BiMn2SbO6 (Cm)

The starting structure is that of BiFeO3 (R3m), with Fe replaced by Mn and half of the Bi replaced by Sb in one ordered arrangement.

PBE: plane-wave DFT (VASP), gave the structure
PET-OMat-S: machine-learned potential, relaxed for itself

Computing times, on virtual CPUs of a shared server
Method | k-points | One run
PBE (VASP) | 9×9×4 | 1.8 min on 12 CPUs
SCAN (VASP) | 9×9×4 | 8.8 min on 12 CPUs
PET-OMat-S | n/a | under 1 s on 1 CPU
One run is the wall time to compute the 10-atom cell from scratch, at fixed geometry with those k-points, plus any analysis of its bands, orbitals and charges, which differs between methods.

A machine-learned potential finds that this structure, once disturbed, distorts and gains at least 23 meV per atom. The density of states is a broadened average over interpolated bands, and can be 20% or more from the value at the Fermi level itself. PBE often misses the gap of magnetic compounds like this one. The formation energy's elemental references include antiferromagnetic fcc Mn. The spins were started parallel, and another order may lie lower.

data_BiMn2SbO6
_symmetry_space_group_name_H-M 'Cm'
_symmetry_Int_Tables_number 8
_cell_length_a 5.763
_cell_length_b 5.628
_cell_length_c 8.073
_cell_angle_alpha 90
_cell_angle_beta 92.41
_cell_angle_gamma 90
loop_
_atom_site_label
_atom_site_fract_x
_atom_site_fract_y
_atom_site_fract_z
O1 0.3385 0.2314 0.4542
O2 0.0983 0 0.2182
O3 0.3208 0.243 0.95
O4 0.0874 0 0.7137
Mn1 0.0561 0 0.4747
Mn2 0.0533 0 0.9712
Sb1 0.45 0 0.2726
Bi1 0.482 0 0.7685

Property | PBE | PET-OMat-S
Formation energy (eV/atom) | −1.427 | n/a
Spin moment per atom (μB) | 0.80 | n/a
Volume per atom (Å³) | 13.08 | 13.50
Bulk modulus (GPa) | n/a | 76
Density of states at E_F (states/eV per atom) | 0.14 | n/a

It has no band gap in PBE, and the states at the Fermi level are mainly Mn d and O p.

At 0 K, PET-OMat-S finds it unstable, with imaginary vibration in a supercell of 40 atoms (down to 206i cm⁻¹).